Crystal record: TaNi2Si3 (P-4m2)

This crystal was modelled from VNi2Si3 (P-4m2; itself made from NiSi2 by substitution) by replacing V by Ta.

Our DFT code relaxed the cell in r2SCAN, with our DFT code's soft PAW datasets, plane waves to 500 eV, Gaussian smearing of 0.1 eV. A copy was also relaxed with the hybrid HSE06 (our DFT code) and PBEsol (our DFT code).

Computing times, on virtual CPUs of a shared AMD EPYC server
Method | k-points | One run
r2SCAN (our DFT code) | 11×11×7 | 50 s on 1 CPU
PBEsol (our DFT code) | 11×11×7 | 34 s on 1 CPU
r2SCAN+rVV10 (our DFT code) | 11×11×7 | 30 s on 1 CPU
HSE06 (our DFT code) | 9×9×6 | 48 s on 4 CPUs
HISS (our DFT code) | 9×9×6 | 59 s on 4 CPUs
RPA@r2SCAN (VASP) | n/a | not given
One run is the wall time to compute the 6-atom cell from scratch, at fixed geometry with those k-points, plus any analysis of its bands, orbitals and charges, which differs between methods. The RPA's time for a cell covers about twenty starts of its program, on the primitive cell and several k-meshes, which count as one run.

The properties listed below are for a state with no moment on Ni. HSE06 tends to make a metal's bands too wide and its moments too large, so a GGA is often nearer to measurement. The density of states is a broadened average over interpolated bands, and can be 20% or more from the value at the Fermi level itself.

Property | Method and value
Formation energy (eV/atom) | r2SCAN gives −0.328, HSE06 gives −0.333, PBEsol gives −0.395
Volume per atom (Å³) | r2SCAN gives 14.17, HSE06 gives 14.05, PBEsol gives 14.09
Bulk modulus (GPa) | HSE06 gives 176, PBEsol gives 167
Density of states at E_F (states/eV per atom) | r2SCAN gives 0.46, HSE06 gives 0.32, PBEsol gives 0.48
Shear modulus (GPa) | HSE06 gives 63, PBEsol gives 68
Debye temperature from elasticity (K) | HSE06 gives 401, PBEsol gives 414

It has no band gap in r2SCAN, and the states at the Fermi level are mainly Ni d and Ta d. It has none in HSE06 or HISS either. The machine-learned potential SevenNet-l3i5 disagrees on the shear modulus, giving 43 GPa.

At 0 K, r2SCAN finds no imaginary vibration at the zone centre. The RPA's numerical error is about 5 meV per atom in a crystal with a clear gap and 15 in one without, or at times three times that, so it doesn't resolve smaller differences. Its formation energies count from magnetic elements whose own energies can be 0.1 to 0.2 eV per atom off. In RPA@r2SCAN (VASP), at the r2SCAN geometry, this crystal's formation energy from the elements is −0.238 eV/atom.

The crystal is tetragonal (P-4m2). Its primitive cell in POSCAR format:
TaNi2Si3
1.0
3.8824 0 0
0 3.8824 0
0 0 5.6398
Si Ta Ni
3 1 2
Direct
0.5 0.5 0
0.5 0.5 0.5
0 0 0.5
0 0 0
0.5 0 0.7372
0 0.5 0.2628